Crystal record: Ta2PtSi2 (Immm)

This crystal was built from Zr2PtSi2 (Immm) by replacing Zr by Ta.

How was it computed?
PBEsol: plane-wave DFT (VASP), gave the structure
HSE06: hybrid DFT (VASP), at the PBEsol geometry
PET-OMat-S: machine-learned potential, relaxed for itself
OFR2: meta-GGA DFT (VASP), relaxed for itself

Computing times, on virtual CPUs of a shared Intel Xeon server
Method | k-points | One run
PBEsol (VASP) | 12×12×12 | 2.6 min on 1 CPU
r2SCAN (VASP) | 12×12×12 | 2.9 min on 4 CPUs
OFR2 (VASP) | 12×12×12 | 3.3 min on 1 CPU
HSE06 (VASP) | 10×10×10 | 92 min on 16 CPUs
PET-OMat-S | n/a | under 1 s on 1 CPU
One run is the wall time to compute the 5-atom cell from scratch, at fixed geometry with those k-points, plus any analysis of its bands, orbitals and charges, which differs between methods. HSE06 (VASP) takes its exact exchange from every second k-point along each axis.

HSE06 tends to make a metal's bands too wide and its moments too large, so a GGA is often nearer to measurement. OFR2 is an orbital-free form of r2SCAN, made for metals, which takes the density's Laplacian in place of the kinetic energy density. The density of states is a broadened average over interpolated bands, and can be 20% or more from the value at the Fermi level itself.

Where are the atoms?
data_Ta2PtSi2
_symmetry_space_group_name_H-M 'Immm'
_symmetry_Int_Tables_number 71
_cell_length_a 3.771
_cell_length_b 5.199
_cell_length_c 7.639
_cell_angle_alpha 90
_cell_angle_beta 90
_cell_angle_gamma 90
loop_
_atom_site_label
_atom_site_fract_x
_atom_site_fract_y
_atom_site_fract_z
Si1 0 0.279 0
Ta1 0 0 0.3015
Pt1 0.5 0 0

What is known of its stability?
At 0 K, PBEsol finds no imaginary vibration at the zone centre.

What does the calculation predict?
Formation energy (eV/atom): PBEsol gives −0.674, PET-OMat-S gives −0.592, OFR2 gives −0.594
Volume per atom (Å³): PBEsol gives 14.98, PET-OMat-S gives 15.39, OFR2 gives 14.99
Bulk modulus (GPa): PBEsol gives 236, PET-OMat-S gives 211
Density of states at E_F (states/eV per atom): PBEsol gives 0.31, HSE06 gives 0.23, OFR2 gives 0.30
Shear modulus (GPa): PBEsol gives 116, PET-OMat-S gives 81
Debye temperature from elasticity (K): PBEsol gives 394, PET-OMat-S gives 331

It has no band gap in PBEsol, and the states at the Fermi level are mainly Ta d. It has none in HSE06 either.